Relaxed structures: Al4P2AsSb

In Al4P2AsSb, one Sb atom in 4 was replaced by Si, Ge or Te. All runs used one cell of 32 atoms, in which the atoms and the lattice relaxed.

Al4P2AsSb (R3m), relaxed in PBE (VASP):
{"group": "R3m", "cell": {"a": 4.057, "c": 39.876}, "sites": [["Al", "3a", 0, 0, 0.2513], ["Al", "3a", 0, 0, 0.5066], ["Al", "3a", 0, 0, 0.7455], ["Al", "3a", 0, 0, 0.9961], ["As", "3a", 0, 0, 0.6834], ["P", "3a", 0, 0, 0.1914], ["P", "3a", 0, 0, 0.9362], ["Sb", "3a", 0, 0, 0.4395]]}

Si substituting for Sb in Al4P2AsSb (R3m), 1 in 4, spin-polarized, relaxed in PBE (VASP):
{"group": "R3m", "cell": {"a": 8.025, "c": 39.947}, "sites": [["Al", "3a", 0, 0, 0.251], ["Al", "3a", 0, 0, 0.5032], ["Al", "3a", 0, 0, 0.7449], ["Al", "3a", 0, 0, 0.9968], ["Al", "9b", 0, 0.5, 0.2509], ["Al", "9b", 0.0013, 0.5007, 0.9957], ["Al", "9b", 0.0019, 0.5009, 0.5068], ["Al", "9b", 0.1804, 0.3609, 0.0793], ["As", "3a", 0, 0, 0.6833], ["As", "9b", 0.1674, 0.3348, 0.0175], ["P", "3a", 0, 0, 0.1913], ["P", "3a", 0, 0, 0.9367], ["P", "9b", 0, 0.5, 0.9361], ["P", "9b", 0.0023, 0.5011, 0.1912], ["Sb", "9b", 0.1696, 0.3393, 0.773], ["Si", "3a", 0, 0, 0.4411]]}

Ge substituting for Sb in Al4P2AsSb (R3m), 1 in 4, spin-polarized, relaxed in PBE (VASP):
{"group": "R3m", "cell": {"a": 8.032, "c": 39.98}, "sites": [["Al", "3a", 0, 0, 0.251], ["Al", "3a", 0, 0, 0.5038], ["Al", "3a", 0, 0, 0.745], ["Al", "3a", 0, 0, 0.9966], ["Al", "9b", 0.0011, 0.5005, 0.9957], ["Al", "9b", 0.0016, 0.5008, 0.5068], ["Al", "9b", 0.1667, 0.3334, 0.5843], ["Al", "9b", 0.1787, 0.3574, 0.0791], ["As", "3a", 0, 0, 0.6833], ["As", "9b", 0.1673, 0.3346, 0.0174], ["Ge", "3a", 0, 0, 0.4414], ["P", "3a", 0, 0, 0.1913], ["P", "3a", 0, 0, 0.9367], ["P", "9b", 0.0018, 0.5009, 0.1913], ["P", "9b", 0.1667, 0.3333, 0.2695], ["Sb", "9b", 0.1691, 0.3383, 0.773]]}

Te substituting for Sb in Al4P2AsSb (R3m), 1 in 4, relaxed in PBE (VASP):
{"group": "R3m", "cell": {"a": 8.12, "c": 39.694}, "sites": [["Al", "3a", 0, 0, 0.2484], ["Al", "3a", 0, 0, 0.5045], ["Al", "3a", 0, 0, 0.7557], ["Al", "3a", 0, 0, 0.9894], ["Al", "9b", 0.0008, 0.5004, 0.5047], ["Al", "9b", 0.0015, 0.5007, 0.9917], ["Al", "9b", 0.1668, 0.3336, 0.5818], ["Al", "9b", 0.1722, 0.3445, 0.0887], ["As", "3a", 0, 0, 0.8175], ["As", "9b", 0.0013, 0.5006, 0.8172], ["P", "3a", 0, 0, 0.3086], ["P", "3a", 0, 0, 0.5644], ["P", "9b", 0.0009, 0.5004, 0.3088], ["P", "9b", 0.1667, 0.3335, 0.8978], ["Sb", "9b", 0.1688, 0.3375, 0.3929], ["Te", "3a", 0, 0, 0.0605]]}
